Orthorhombic Hf2Co3NiSi4 from first principles

The starting structure is that of Co2HfSi2 (I4/mmm), with 1/4 of the Co replaced by Ni in one ordered arrangement.

How was it computed?
Our DFT code relaxed the cell in r2SCAN, with our DFT code's soft PAW datasets, plane waves to 500 eV, Gaussian smearing of 0.1 eV. A copy was also relaxed with the hybrid HSE06 (our DFT code) and PBEsol (our DFT code).

Computing times, on virtual CPUs of a shared AMD EPYC server
Method | k-points | One run
r2SCAN (our DFT code) | 7×7×6 | 2.1 min on 1 CPU
PBEsol (our DFT code) | 7×7×6 | 78 s on 1 CPU
r2SCAN (our DFT code, second run) | 7×7×6 | 1.8 min on 1 CPU
MS1 (VASP) | 7×7×6 | not given
HSE06 (our DFT code) | 7×7×6 | 1.7 min on 8 CPUs
HISS (our DFT code) | 7×7×6 | 1.8 min on 8 CPUs
One run is the wall time to compute the 10-atom cell from scratch, at fixed geometry with those k-points, plus any analysis of its bands, orbitals and charges, which differs between methods.

The properties listed below are for a state with no moment on Co or Ni. HSE06 tends to make a metal's bands too wide and its moments too large, so a GGA is often nearer to measurement. The density of states is a broadened average over interpolated bands, and can be 20% or more from the value at the Fermi level itself.

Where are the atoms?
The crystal is orthorhombic (C222). Its primitive cell in POSCAR format:
Hf2Co3NiSi4
1.0
2.6176 -4.7918 0
2.6176 4.7918 0
0 0 5.2347
Si Co Ni Hf
4 3 1 2
Direct
0.3774 0.1187 0.7488
0.6226 0.8813 0.7488
0.8813 0.6226 0.2512
0.1187 0.3774 0.2512
0.5 0.5 0.5
0 0 0.5
0 0 0
0.5 0.5 0
0 0.5 0.7469
0.5 0 0.2531

What does the calculation predict?
Formation energy (eV/atom): r2SCAN gives −0.707, HSE06 gives −0.641, PBEsol gives −0.823
Volume per atom (Å³): r2SCAN gives 13.13, HSE06 gives 13.07, PBEsol gives 13.04
Bulk modulus (GPa): r2SCAN gives 202, PBEsol gives 201
Density of states at E_F (states/eV per atom): r2SCAN gives 0.57, HSE06 gives 0.40, PBEsol gives 0.60
Shear modulus (GPa): r2SCAN gives 108, PBEsol gives 104

It has no band gap in r2SCAN. It has none in HSE06 or HISS either. The machine-learned potential SevenNet-l3i5 disagrees on the shear modulus, giving 58 GPa.

What is known of its stability?
At 0 K, PBEsol finds no imaginary vibration at the zone centre.